Relaxed structures: Sr2CaLaIr

In Sr2CaLaIr, one Ir atom in 6 was replaced by Mn, Ni or Au. All runs used one cell of 30 atoms, in which the atoms and the lattice relaxed.

Sr2CaLaIr (P4/mmm), relaxed in PBEsol:
{"group": "P4/mmm", "cell": {"a": 5.953, "c": 5.459}, "sites": [["Ca", "1a", 0, 0, 0], ["Ir", "1d", 0.5, 0.5, 0.5], ["La", "1c", 0.5, 0.5, 0], ["Sr", "2e", 0, 0.5, 0.5]]}

Sr2CaLaIr (P4/mmm), relaxed in HSE06:
{"group": "P4/mmm", "cell": {"a": 6.06, "c": 5.531}, "sites": [["Ca", "1a", 0, 0, 0], ["Ir", "1d", 0.5, 0.5, 0.5], ["La", "1c", 0.5, 0.5, 0], ["Sr", "2e", 0, 0.5, 0.5]]}

Sr2CaLaIr (P4/mmm), relaxed in HISS:
{"group": "P4/mmm", "cell": {"a": 6.073, "c": 5.541}, "sites": [["Ca", "1a", 0, 0, 0], ["Ir", "1d", 0.5, 0.5, 0.5], ["La", "1c", 0.5, 0.5, 0], ["Sr", "2e", 0, 0.5, 0.5]]}

Mn substituting for Ir in Sr2CaLaIr (P4/mmm), 1 in 6, spin-polarized, relaxed in r2SCAN:
{"group": "I4/mmm", "cell": {"a": 8.637, "c": 33.25}, "sites": [["Ca", "4d", 0, 0.5, 0.25], ["Ca", "8g", 0, 0.5, 0.0814], ["Ir", "2a", 0, 0, 0], ["Ir", "4e", 0, 0, 0.1664], ["Ir", "4e", 0, 0, 0.3329], ["La", "4e", 0, 0, 0.0838], ["La", "4e", 0, 0, 0.2487], ["La", "4e", 0, 0, 0.4112], ["Mn", "2b", 0, 0, 0.5], ["Sr", "8h", 0.2433, 0.2433, 0], ["Sr", "16m", 0.2492, 0.2492, 0.1673]]}

Mn substituting for Ir in Sr2CaLaIr (P4/mmm), 1 in 6, spin-polarized, relaxed in PBEsol:
{"group": "I4/mmm", "cell": {"a": 8.442, "c": 32.758}, "sites": [["Ca", "4d", 0, 0.5, 0.25], ["Ca", "8g", 0, 0.5, 0.0819], ["Ir", "2a", 0, 0, 0], ["Ir", "4e", 0, 0, 0.1667], ["Ir", "4e", 0, 0, 0.3337], ["La", "4e", 0, 0, 0.0838], ["La", "4e", 0, 0, 0.2498], ["La", "4e", 0, 0, 0.4148], ["Mn", "2b", 0, 0, 0.5], ["Sr", "8h", 0.2461, 0.2461, 0], ["Sr", "16m", 0.2497, 0.2497, 0.1667]]}

Ni substituting for Ir in Sr2CaLaIr (P4/mmm), 1 in 6, relaxed in r2SCAN:
{"group": "I4/mmm", "cell": {"a": 8.586, "c": 32.951}, "sites": [["Ca", "4d", 0, 0.5, 0.25], ["Ca", "8g", 0, 0.5, 0.0829], ["Ir", "2a", 0, 0, 0], ["Ir", "4e", 0, 0, 0.1669], ["Ir", "4e", 0, 0, 0.3351], ["La", "4e", 0, 0, 0.0834], ["La", "4e", 0, 0, 0.2497], ["La", "4e", 0, 0, 0.4157], ["Ni", "2b", 0, 0, 0.5], ["Sr", "8h", 0.249, 0.249, 0], ["Sr", "16m", 0.2499, 0.2499, 0.1665]]}

Ni substituting for Ir in Sr2CaLaIr (P4/mmm), 1 in 6, relaxed in PBEsol:
{"group": "I4/mmm", "cell": {"a": 8.416, "c": 32.668}, "sites": [["Ca", "4d", 0, 0.5, 0.25], ["Ca", "8g", 0, 0.5, 0.0831], ["Ir", "2a", 0, 0, 0], ["Ir", "4e", 0, 0, 0.1668], ["Ir", "4e", 0, 0, 0.335], ["La", "4e", 0, 0, 0.0834], ["La", "4e", 0, 0, 0.25], ["La", "4e", 0, 0, 0.4162], ["Ni", "2b", 0, 0, 0.5], ["Sr", "8h", 0.2497, 0.2497, 0], ["Sr", "16m", 0.25, 0.25, 0.1665]]}

Au substituting for Ir in Sr2CaLaIr (P4/mmm), 1 in 6, relaxed in r2SCAN:
{"group": "I4/mmm", "cell": {"a": 8.615, "c": 33.415}, "sites": [["Au", "2b", 0, 0, 0.5], ["Ca", "4d", 0, 0.5, 0.25], ["Ca", "8g", 0, 0.5, 0.0837], ["Ir", "2a", 0, 0, 0], ["Ir", "4e", 0, 0, 0.1664], ["Ir", "4e", 0, 0, 0.3331], ["La", "4e", 0, 0, 0.0835], ["La", "4e", 0, 0, 0.2477], ["La", "4e", 0, 0, 0.4096], ["Sr", "8h", 0.2447, 0.2447, 0], ["Sr", "16m", 0.2491, 0.2491, 0.1675]]}

Au substituting for Ir in Sr2CaLaIr (P4/mmm), 1 in 6, relaxed in PBEsol:
{"group": "I4/mmm", "cell": {"a": 8.453, "c": 33.085}, "sites": [["Au", "2b", 0, 0, 0.5], ["Ca", "4d", 0, 0.5, 0.25], ["Ca", "8g", 0, 0.5, 0.0839], ["Ir", "2a", 0, 0, 0], ["Ir", "4e", 0, 0, 0.1662], ["Ir", "4e", 0, 0, 0.3327], ["La", "4e", 0, 0, 0.0836], ["La", "4e", 0, 0, 0.2482], ["La", "4e", 0, 0, 0.4104], ["Sr", "8h", 0.2448, 0.2448, 0], ["Sr", "16m", 0.2493, 0.2493, 0.1675]]}

Au substituting for Ir in Sr2CaLaIr (P4/mmm), 1 in 6, relaxed in HSE06:
{"group": "I4/mmm", "cell": {"a": 8.613, "c": 33.612}, "sites": [["Au", "2b", 0, 0, 0.5], ["Ca", "4d", 0, 0.5, 0.25], ["Ca", "8g", 0, 0.5, 0.0836], ["Ir", "2a", 0, 0, 0], ["Ir", "4e", 0, 0, 0.1666], ["Ir", "4e", 0, 0, 0.3335], ["La", "4e", 0, 0, 0.0835], ["La", "4e", 0, 0, 0.2475], ["La", "4e", 0, 0, 0.4092], ["Sr", "8h", 0.2437, 0.2437, 0], ["Sr", "16m", 0.249, 0.249, 0.1676]]}

Au substituting for Ir in Sr2CaLaIr (P4/mmm), 1 in 6, relaxed in HISS:
{"group": "I4/mmm", "cell": {"a": 8.638, "c": 33.708}, "sites": [["Au", "2b", 0, 0, 0.5], ["Ca", "4d", 0, 0.5, 0.25], ["Ca", "8g", 0, 0.5, 0.0835], ["Ir", "2a", 0, 0, 0], ["Ir", "4e", 0, 0, 0.1669], ["Ir", "4e", 0, 0, 0.3341], ["La", "4e", 0, 0, 0.0833], ["La", "4e", 0, 0, 0.247], ["La", "4e", 0, 0, 0.4087], ["Sr", "8h", 0.2436, 0.2436, 0], ["Sr", "16m", 0.2488, 0.2488, 0.1675]]}
